Relaxed structures: IrWO5

Biaxial strain was applied to IrWO5 in the (001) plane. Positive strain is tensile. Indices refer to the conventional cell of the ordered crystal (Amm2). The atoms and the rest of the lattice relaxed, so that the only stress is the imposed one.

IrWO5 (Amm2), spin-polarized, relaxed in PBE (VASP):
{"group": "Amm2", "cell": {"a": 3.799, "b": 3.961, "c": 12.48}, "sites": [["Ir", "2a", 0, 0, 0.8487], ["O", "2a", 0, 0, 0.0054], ["O", "2a", 0, 0, 0.3143], ["O", "2a", 0, 0, 0.6806], ["O", "2b", 0.5, 0, 0.154], ["O", "2b", 0.5, 0, 0.8472], ["W", "2a", 0, 0, 0.1498]]}

IrWO5 (Amm2), spin-polarized, relaxed in r2SCAN (VASP):
{"group": "Amm2", "cell": {"a": 3.772, "b": 3.931, "c": 12.379}, "sites": [["Ir", "2a", 0, 0, 0.8482], ["O", "2a", 0, 0, 0.0058], ["O", "2a", 0, 0, 0.3144], ["O", "2a", 0, 0, 0.6802], ["O", "2b", 0.5, 0, 0.1549], ["O", "2b", 0.5, 0, 0.8469], ["W", "2a", 0, 0, 0.1496]]}

IrWO5 (Amm2), -0.8% biaxial strain in the (001) plane, spin-polarized, relaxed in PBE (VASP):
{"group": "Pm", "cell": {"a": 3.93, "b": 3.768, "c": 6.561, "beta": 107.43}, "sites": [["Ir", "1a", 0.651, 0, 0.802], ["O", "1a", 0.1859, 0, 0.872], ["O", "1a", 0.4948, 0, 0.4896], ["O", "1a", 0.8187, 0, 0.1373], ["O", "1b", 0.3463, 0.5, 0.1924], ["O", "1b", 0.6524, 0.5, 0.8052], ["W", "1a", 0.3508, 0, 0.2015]]}

IrWO5 (Amm2), +0.8% biaxial strain in the (001) plane, spin-polarized, relaxed in PBE (VASP):
{"group": "Pm", "cell": {"a": 3.993, "b": 3.829, "c": 6.534, "beta": 107.8}, "sites": [["Ir", "1a", 0.6516, 0, 0.8032], ["O", "1a", 0.1855, 0, 0.871], ["O", "1a", 0.4945, 0, 0.489], ["O", "1a", 0.8201, 0, 0.1402], ["O", "1b", 0.3459, 0.5, 0.1916], ["O", "1b", 0.6527, 0.5, 0.8056], ["W", "1a", 0.3497, 0, 0.1993]]}

IrWO5 (Amm2), +1.6% biaxial strain in the (001) plane, spin-polarized, relaxed in PBE (VASP):
{"group": "Amm2", "cell": {"a": 3.86, "b": 4.025, "c": 12.407}, "sites": [["Ir", "2a", 0, 0, 0.8481], ["O", "2a", 0, 0, 0.0056], ["O", "2a", 0, 0, 0.3147], ["O", "2a", 0, 0, 0.6793], ["O", "2b", 0.5, 0, 0.1544], ["O", "2b", 0.5, 0, 0.8471], ["W", "2a", 0, 0, 0.1508]]}

IrWO5 (Amm2), +1.6% biaxial strain in the (001) plane, spin-polarized, relaxed in r2SCAN (VASP):
{"group": "Pm", "cell": {"a": 3.993, "b": 3.832, "c": 6.468, "beta": 107.97}, "sites": [["Ir", "1a", 0.6524, 0, 0.8047], ["O", "1a", 0.1852, 0, 0.8702], ["O", "1a", 0.4939, 0, 0.4879], ["O", "1a", 0.8211, 0, 0.1422], ["O", "1b", 0.3447, 0.5, 0.1897], ["O", "1b", 0.6534, 0.5, 0.8066], ["W", "1a", 0.3493, 0, 0.1987]]}

IrWO5 (Amm2), +1.6% biaxial strain in the (001) plane, other dimensions held, spin-polarized, relaxed in PBE (VASP):
{"group": "Amm2", "cell": {"a": 3.86, "b": 4.025, "c": 12.48}, "sites": [["Ir", "2a", 0, 0, 0.8482], ["O", "2a", 0, 0, 0.0058], ["O", "2a", 0, 0, 0.314], ["O", "2a", 0, 0, 0.6802], ["O", "2b", 0.5, 0, 0.154], ["O", "2b", 0.5, 0, 0.8475], ["W", "2a", 0, 0, 0.1504]]}
